Th2N2S (I4/mmm)

This crystal was derived from Th2N2Te (I4/mmm) by replacing Te by S.

r2SCAN: meta-GGA DFT (our DFT code), gave the structure
HSE03: hybrid DFT (VASP), at the r2SCAN geometry
PBEsol: plane-wave DFT (our DFT code), relaxed for itself
SevenNet-0+D3(BJ): machine-learned potential, relaxed for itself

Computing times, on virtual CPUs of a shared Intel Xeon (Granite Rapids) server
Method | k-points | One run
r2SCAN (our DFT code) | 7×7×7 | 26 s on 1 CPU
PBEsol (our DFT code) | 7×7×7 | 14 s on 1 CPU
mBJ (VASP) | 7×7×7 | not given
HSE03 (VASP) | 4×4×4 | not given
SevenNet-0+D3(BJ) | n/a | under 1 s on 1 CPU
One run is the wall time to compute the 5-atom cell from scratch, at fixed geometry with those k-points, plus any analysis of its bands, orbitals and charges, which differs between methods.

A machine-learned potential finds that this structure, once disturbed, distorts and gains at least 44 meV per atom. Spin-orbit coupling is left out of the properties listed below, though the crystal holds Th. The formation energy's elemental references include the S8 molecule.

The crystal is tetragonal, I4/mmm (No. 139), with a = 3.973 Å, c = 12.518 Å. Its sites are N 4d (0, 1/2, 1/4); S 2a (0, 0, 0); Th 4e (0, 0, 0.3451).

Property | Method and value
Band gap (eV) | r2SCAN gives 2.35, HSE03 gives 2.58, PBEsol gives 1.84
Formation energy (eV/atom) | r2SCAN gives −2.161, PBEsol gives −1.949, SevenNet-0+D3(BJ) gives −2.011
Volume per atom (Å³) | r2SCAN gives 19.76, PBEsol gives 18.99, SevenNet-0+D3(BJ) gives 19.54
Mean static permittivity | PBEsol gives 80.5
Harmonic-mean electron mass (m_e) | r2SCAN gives 0.865
Mean electronic permittivity | r2SCAN gives 7.36, PBEsol gives 8.58
Highest TO phonon at Γ (cm⁻¹) | r2SCAN gives 584, PBEsol gives 586, SevenNet-0+D3(BJ) gives 592

In r2SCAN the gap is nearly direct; the valence edge is mainly N p; the conduction edge is mainly Th d and Th f. mBJ in the program VASP disagrees on the harmonic-mean electron mass, giving 1.224 m_e.

At 0 K, r2SCAN finds no imaginary vibration at the zone centre, though PBEsol finds it unstable against strain.